Relaxed structures: Cd4SeSTe2

In Cd4SeSTe2, every Cd atom was replaced by Zn, Ge, Hg or Pb. Each began in the structure of Cd4SeSTe2, and the atoms and the lattice relaxed within its symmetry.

Cd4SeSTe2 (I-4), relaxed in r2SCAN (VASP):
{"group": "I-4", "cell": {"a": 6.288, "c": 12.548}, "sites": [["Cd", "8g", 0.2212, 0.7427, 0.6279], ["S", "2d", 0, 0.5, 0.75], ["Se", "2b", 0, 0, 0.5], ["Te", "2a", 0, 0, 0], ["Te", "2c", 0, 0.5, 0.25]]}

Zn4SeSTe2 (I-4), relaxed in r2SCAN (VASP):
{"group": "I-4", "cell": {"a": 5.822, "c": 11.621}, "sites": [["S", "2d", 0, 0.5, 0.75], ["Se", "2b", 0, 0, 0.5], ["Te", "2a", 0, 0, 0], ["Te", "2c", 0, 0.5, 0.25], ["Zn", "8g", 0.218, 0.7415, 0.6283]]}

Ge4SeSTe2 (I-4), unstable to distortion according to a learned potential, relaxed in PBEsol (VASP):
{"group": "I-4", "cell": {"a": 7.174, "c": 7.682}, "sites": [["Ge", "8g", 0.2222, 0.7446, 0.6403], ["S", "2d", 0, 0.5, 0.75], ["Se", "2b", 0, 0, 0.5], ["Te", "2a", 0, 0, 0], ["Te", "2c", 0, 0.5, 0.25]]}

Hg4SeSTe2 (I-4), relaxed in PBEsol (VASP):
{"group": "I-4", "cell": {"a": 6.266, "c": 12.504}, "sites": [["Hg", "8g", 0.224, 0.7425, 0.628], ["S", "2d", 0, 0.5, 0.75], ["Se", "2b", 0, 0, 0.5], ["Te", "2a", 0, 0, 0], ["Te", "2c", 0, 0.5, 0.25]]}

Pb4SeSTe2 (I-4), unstable to distortion according to a learned potential, relaxed in PBEsol (VASP):
{"group": "I-4", "cell": {"a": 6.916, "c": 13.854}, "sites": [["Pb", "8g", 0.2198, 0.7435, 0.6282], ["S", "2d", 0, 0.5, 0.75], ["Se", "2b", 0, 0, 0.5], ["Te", "2a", 0, 0, 0], ["Te", "2c", 0, 0.5, 0.25]]}

Hg4SeSTe2 (I-4), held on the lattice of Cd4SeSTe2, relaxed in r2SCAN (VASP):
{"group": "I-4", "cell": {"a": 6.288, "c": 12.549}, "sites": [["Hg", "8g", 0.2239, 0.7426, 0.6279], ["S", "2d", 0, 0.5, 0.75], ["Se", "2b", 0, 0, 0.5], ["Te", "2a", 0, 0, 0], ["Te", "2c", 0, 0.5, 0.25]]}

Hg4SeSTe2 (I-4), held on the lattice of Cd4SeSTe2, relaxed in PBEsol (VASP):
{"group": "I-4", "cell": {"a": 6.233, "c": 12.423}, "sites": [["Hg", "8g", 0.2238, 0.7424, 0.628], ["S", "2d", 0, 0.5, 0.75], ["Se", "2b", 0, 0, 0.5], ["Te", "2a", 0, 0, 0], ["Te", "2c", 0, 0.5, 0.25]]}
